Relaxed structures: MgLa2Zn3Al4

One point defect at a time was put into MgLa2Zn3Al4: Al vacancy (site 3 of 3); Zn vacancy (4-fold site). The perfect cell has 30 atoms. Its lattice was held, and the atoms relaxed.

A neutral Al vacancy (site 3 of 3) in MgLa2Zn3Al4 (P-4m2), 30-atom cell, relaxed in r2SCAN:
29
Lattice="4.342 4.342 0 -4.342 8.684 0 0 0 11.0313" pbc="T T T"
Zn -2.171 6.513 0.017
Zn 2.021 6.514 0.108
Zn -2.021 10.854 0.108
Al -2.108 4.331 1.546
Al 2.171 4.342 1.522
Al -2.234 8.694 1.546
La -0.029 6.521 2.835
La 0.029 10.847 2.835
La 0 2.171 2.867
Zn 2.171 4.342 4.063
Zn -2.173 8.698 4.078
Zn 2.173 8.67 4.078
Al -0.001 0.024 5.535
Al 2.154 2.18 5.539
Al 0.001 4.318 5.535
Al -2.171 6.513 5.529
Al 2.188 6.504 5.539
Al 0 8.684 5.526
Zn -0.005 6.501 6.985
Zn 0.005 10.867 6.985
Zn 0 2.171 7.062
La 2.171 4.342 8.126
La -2.129 8.705 8.18
La 2.129 8.662 8.18
Al -0.008 6.351 9.527
Al 0.008 11.017 9.527
Mg -0.016 0.506 10.819
Mg 0.016 3.836 10.819
Mg 0 8.684 11.016

A neutral Al vacancy (site 3 of 3) in MgLa2Zn3Al4 (P-4m2), 30-atom cell, relaxed in PBEsol:
29
Lattice="4.3027 4.3027 0 -4.3027 8.6055 0 0 0 10.9529" pbc="T T T"
Zn -2.151 6.454 0.012
Zn 1.996 6.457 0.098
Zn -1.996 10.754 0.098
Al -2.071 4.303 1.539
Al 2.151 4.303 1.514
Al -2.232 8.605 1.539
La 0 2.151 2.84
La -0.021 6.469 2.831
La 0.021 10.742 2.831
Zn -2.144 4.287 4.046
Zn 2.151 4.303 4.033
Zn -2.159 8.621 4.046
Al -0.001 0.045 5.508
Al 2.112 2.161 5.509
Al 0.001 4.258 5.508
Al 2.191 6.445 5.509
Al -2.151 6.454 5.485
Al 0 8.605 5.483
Zn 0 6.438 6.928
Zn 0 10.773 6.928
Zn 0 2.151 7.116
La 2.151 4.303 8.067
La -2.098 8.62 8.114
La 2.098 8.591 8.114
Al -0.015 6.29 9.446
Al 0.015 10.921 9.446
Mg -0.017 0.528 10.7
Mg 0.017 3.775 10.7
Mg 0 8.605 10.938

A neutral Zn vacancy (4-fold site) in MgLa2Zn3Al4 (P-4m2), 30-atom cell, relaxed in r2SCAN:
{"group": "C222", "cell": {"a": 6.14, "b": 18.421, "c": 11.031}, "sites": [["Al", "2c", 0, 0.5, 0.5], ["Al", "2d", 0, 0, 0.5], ["Al", "4h", 0, 0.1678, 0.5], ["Al", "4h", 0, 0.3326, 0.5], ["Al", "4k", 0.25, 0.25, 0.1432], ["Al", "8l", 0.2483, 0.0836, 0.8532], ["La", "4k", 0.25, 0.25, 0.743], ["La", "8l", 0.2492, 0.0835, 0.2619], ["Mg", "2a", 0, 0, 0], ["Mg", "4g", 0, 0.3342, 0], ["Zn", "4g", 0, 0.1659, 0], ["Zn", "4k", 0.25, 0.25, 0.3693], ["Zn", "8l", 0.2499, 0.0838, 0.6282]]}

A neutral Zn vacancy (4-fold site) in MgLa2Zn3Al4 (P-4m2), 30-atom cell, relaxed in PBEsol:
{"group": "C222", "cell": {"a": 6.085, "b": 18.255, "c": 10.953}, "sites": [["Al", "2c", 0, 0.5, 0.5], ["Al", "2d", 0, 0, 0.5], ["Al", "4h", 0, 0.1679, 0.5], ["Al", "4h", 0, 0.3325, 0.5], ["Al", "4k", 0.25, 0.25, 0.1442], ["Al", "8l", 0.2473, 0.4178, 0.8523], ["La", "4k", 0.25, 0.25, 0.7424], ["La", "8l", 0.2475, 0.0838, 0.2633], ["Mg", "2a", 0, 0, 0], ["Mg", "4g", 0, 0.3343, 0], ["Zn", "4g", 0, 0.1654, 0], ["Zn", "4k", 0.25, 0.25, 0.3693], ["Zn", "8l", 0.2497, 0.4162, 0.628]]}
